Relaxed structures: TaMn2S6

One point defect at a time was put into TaMn2S6: S vacancy (next to 3 Mn); Mn vacancy; H interstitial. The perfect cell has 27 atoms. Its lattice was held, and the atoms relaxed.

TaMn2S6 (C2/m), spin-polarized, relaxed in r2SCAN+rVV10:
{"group": "C2/m", "cell": {"a": 13.045, "b": 3.353, "c": 8.084, "beta": 108.55}, "sites": [["Mn", "4i", 0.1671, 0.5, 0.3313], ["S", "4i", 0.0234, 0.5, 0.7934], ["S", "4i", 0.1496, 0, 0.52], ["S", "4i", 0.1957, 0, 0.1463], ["Ta", "2a", 0, 0, 0]]}

TaMn2S6 (C2/m), spin-polarized, relaxed in rVV10:
{"group": "C2/m", "cell": {"a": 12.987, "b": 3.384, "c": 8.071, "beta": 107.69}, "sites": [["Mn", "4i", 0.1672, 0.5, 0.3316], ["S", "4i", 0.0253, 0.5, 0.7913], ["S", "4i", 0.1485, 0, 0.5217], ["S", "4i", 0.197, 0, 0.1442], ["Ta", "2a", 0, 0, 0]]}

A neutral S vacancy (next to 3 Mn) in TaMn2S6 (C2/m), 27-atom cell, spin-polarized, relaxed in r2SCAN+rVV10:
26
Lattice="-2.6271 0 7.645 6.5222 -5.0291 0.0472 6.5222 5.0291 0.0472" pbc="T T T"
Ta 6.591 -1.642 0.047
Ta 6.591 1.642 0.047
Ta -0.003 0 0.099
S 8.753 -1.589 1.084
S 8.753 1.589 1.084
S 2.136 0 1.183
S 5.664 -3.334 1.646
S 5.669 0 1.608
S 5.664 3.334 1.646
Mn 7.838 -3.225 2.518
Mn 7.838 3.225 2.518
Mn 7.814 0 2.566
S 3.226 -1.641 3.713
S 9.808 0 3.743
S 3.226 1.641 3.713
S 7.071 -1.66 4.036
S 7.071 1.66 4.036
Mn 9.077 -1.678 5.192
Mn 2.661 0 5.244
Mn 9.077 1.678 5.192
S 4.71 -3.373 6.123
S 4.854 0 6.148
S 4.71 3.373 6.123
S 1.73 -1.676 6.57
S 8.269 0 6.614
S 1.73 1.676 6.57

A neutral S vacancy (next to 3 Mn) in TaMn2S6 (C2/m), 27-atom cell, spin-polarized, relaxed in rVV10:
26
Lattice="-2.5622 0 7.6536 6.493 -5.0763 0.0926 6.493 5.0763 0.0926" pbc="T T T"
Ta -0.012 0 0.18
S 8.675 -1.633 1.188
S 2.193 0 1.181
S 8.675 1.633 1.188
S 5.671 0 1.646
S 5.643 -3.349 1.724
S 5.643 3.349 1.724
Mn 7.864 -3.245 2.549
Mn 7.864 3.245 2.549
Mn 7.833 0 2.666
S 3.255 -1.615 3.772
S 3.255 1.615 3.772
S 9.831 0 3.861
S 7.075 -1.731 4.091
S 7.075 1.731 4.091
Mn 2.584 -3.364 5.193
Mn 2.584 3.364 5.193
Mn 2.819 0 5.421
S 4.762 -3.415 6.167
S 4.967 0 6.164
S 4.762 3.415 6.167
S 1.669 -1.648 6.575
S 1.669 1.648 6.575
S 8.271 0 6.711
Ta 3.865 -1.649 7.594
Ta 3.865 1.649 7.594

A neutral Mn vacancy in TaMn2S6 (C2/m), 27-atom cell, spin-polarized, relaxed in r2SCAN+rVV10:
26
Lattice="-2.6271 0 7.645 6.5222 -5.0291 0.0472 6.5222 5.0291 0.0472" pbc="T T T"
Ta -0.05 0 0.164
S 2.185 0 1.097
S 8.602 -1.656 1.187
S 8.602 1.656 1.187
S 5.697 -3.327 1.637
S 5.7 0 1.57
S 5.697 3.327 1.637
Mn 1.374 -1.676 2.584
Mn 7.824 0 2.595
Mn 1.374 1.676 2.584
S 3.327 -1.739 3.68
S 3.327 1.739 3.68
S 9.846 0 3.76
S 7.099 -1.705 4.05
S 0.876 0 4.059
S 7.099 1.705 4.05
Mn 2.591 -3.319 5.115
Mn 2.591 3.319 5.115
S 4.73 -3.375 6.143
S 4.766 0 6.128
S 4.73 3.375 6.143
S 1.662 -1.777 6.637
S 8.314 0 6.588
S 1.662 1.777 6.637
Ta 3.772 -1.644 7.499
Ta 3.772 1.644 7.499

A neutral Mn vacancy in TaMn2S6 (C2/m), 27-atom cell, spin-polarized, relaxed in rVV10:
26
Lattice="-2.5622 0 7.6536 6.493 -5.0763 0.0926 6.493 5.0763 0.0926" pbc="T T T"
Ta -0.048 0 0.153
S 2.206 0 1.13
S 8.601 -1.685 1.263
S 8.601 1.685 1.263
S 5.67 0 1.638
S 5.655 -3.355 1.69
S 5.655 3.355 1.69
Mn 1.376 -1.653 2.65
Mn 7.832 0 2.658
Mn 1.376 1.653 2.65
S 3.365 -1.753 3.675
S 3.365 1.753 3.675
S 9.852 0 3.846
S 7.086 -1.724 4.133
S 0.682 0 4.063
S 7.086 1.724 4.133
Mn 2.628 -3.313 5.152
Mn 2.628 3.313 5.152
S 4.789 -3.401 6.175
S 4.838 0 6.169
S 4.789 3.401 6.175
S 1.686 -1.768 6.649
S 1.686 1.768 6.649
S 8.312 0 6.655
Ta 3.819 -1.66 7.556
Ta 3.819 1.66 7.556

A neutral H interstitial in TaMn2S6 (C2/m), 27-atom cell, spin-polarized, relaxed in r2SCAN+rVV10:
28
Lattice="-2.6271 0 7.645 6.5222 -5.0291 0.0472 6.5222 5.0291 0.0472" pbc="T T T"
Ta 6.543 -1.688 0.125
Ta 6.543 1.688 0.125
Ta 0.189 0 0.4
S 8.701 -1.671 1.246
S 2.352 0 1.242
S 8.701 1.671 1.246
S 5.653 -3.328 1.744
S 5.689 0 1.699
S 5.653 3.328 1.744
Mn 1.309 -1.637 2.561
Mn 1.309 1.637 2.561
Mn 7.837 0 2.667
S 3.325 -1.655 3.73
S 3.325 1.655 3.73
S 9.832 0 3.804
S 0.603 0 4.037
S 7.105 -1.707 4.071
S 7.105 1.707 4.071
Mn 2.572 -3.268 5.126
Mn 2.572 3.268 5.126
Mn 2.594 0 5.174
S 4.743 0 6.194
S 4.686 -3.399 6.251
S 4.686 3.399 6.251
S 1.746 -1.667 6.604
S 8.485 0 6.631
S 1.746 1.667 6.604
H 7.225 0 7.127

A neutral H interstitial in TaMn2S6 (C2/m), 27-atom cell, spin-polarized, relaxed in rVV10:
28
Lattice="-2.5622 0 7.6536 6.493 -5.0763 0.0926 6.493 5.0763 0.0926" pbc="T T T"
Ta 6.527 -1.713 0.175
Ta 6.527 1.713 0.175
Ta 0.194 0 0.406
S 2.379 0 1.244
S 8.701 -1.688 1.3
S 8.701 1.688 1.3
S 5.605 -3.363 1.803
S 5.649 0 1.752
S 5.605 3.363 1.803
Mn 1.317 -1.656 2.583
Mn 1.317 1.656 2.583
Mn 7.817 0 2.737
S 3.358 -1.666 3.752
S 3.358 1.666 3.752
S 9.828 0 3.871
S 7.07 -1.723 4.148
S 0.607 0 4.073
S 7.07 1.723 4.148
Mn 2.584 -3.281 5.147
Mn 2.584 3.281 5.147
Mn 2.617 0 5.21
S 4.791 0 6.235
S 4.735 -3.43 6.286
S 4.735 3.43 6.286
S 1.763 -1.683 6.656
S 8.492 0 6.698
S 1.763 1.683 6.656
H 7.243 0 7.246
